Crystal record: HfTi2V6Mn3 (Immm)

This crystal was modelled from TiV2Mn (Immm) by replacing 33.3% of the Ti by Hf in an ordered pattern.

We optimised the atoms and lattice with plane-wave r2SCAN in our DFT code, keeping the symmetry. For comparison we relaxed it with the hybrid HSE06 (our DFT code), PBEsol (our DFT code) and the machine-learned potential PET-OMat-S.

Computing times, on virtual CPUs of a shared AMD EPYC server
Method | k-points | One run
r2SCAN (our DFT code) | 8×8×8 | 2.6 min on 1 CPU
PBEsol (our DFT code) | 8×8×8 | 1.7 min on 1 CPU
r2SCAN-L (VASP) | 8×8×8 | not given
r2SCAN+rVV10 (our DFT code) | 8×8×8 | 1.8 min on 1 CPU
HSE06 (our DFT code) | 8×8×8 | 85 s on 16 CPUs
HSEsol (our DFT code) | 8×8×8 | 74 s on 16 CPUs
PET-OMat-S | n/a | under 1 s on 1 CPU
One run is the wall time to compute the 12-atom cell from scratch, at fixed geometry with those k-points, plus any analysis of its bands, orbitals and charges, which differs between methods.

The properties listed below are for a state with no moment on Mn. The formation energy's elemental references include antiferromagnetic fcc Mn. HSE06 tends to make a metal's bands too wide and its moments too large, so a GGA is often nearer to measurement. The density of states is a broadened average over interpolated bands, and can be 20% or more from the value at the Fermi level itself.

The crystal is orthorhombic (Immm). Its primitive cell in POSCAR format:
HfTi2V6Mn3
1.0
0 -4.2065 0
4.4561 -2.1033 4.355
-4.4561 -2.1033 4.355
Hf Ti V Mn
1 2 6 3
Direct
0 0 0
0 0.3364 0.6636
0 0.6636 0.3364
0.7369 0.7631 0.7631
0.7282 0.1032 0.4403
0.7282 0.4403 0.1032
0.2718 0.5597 0.8968
0.2718 0.8968 0.5597
0.2631 0.2369 0.2369
0.5 0.8274 0.1726
0.5 0.1726 0.8274
0.5 0.5 0.5

Property | r2SCAN | HSE06 | PBEsol | PET-OMat-S
Formation energy (eV/atom) | −0.030 | 0.255 | −0.128 | −0.135
Volume per atom (Å³) | 13.61 | 13.49 | 13.27 | 13.83
Bulk modulus (GPa) | n/a | n/a | 191 | 172
Density of states within 0.4 eV of E_F (states/eV per atom) | 0.98 | 0.67 | 1.03 | n/a
Shear modulus (GPa) | n/a | n/a | 54 | 62
Debye temperature from elasticity (K) | n/a | n/a | 374 | 400

It has no band gap in r2SCAN. It has none in HSE06 or HSEsol either.

At 0 K, r2SCAN finds no imaginary vibration at the zone centre. Its r2SCAN energy of mixing from TiV2Mn and HfV2Mn in the Immm structure is +4 meV/atom.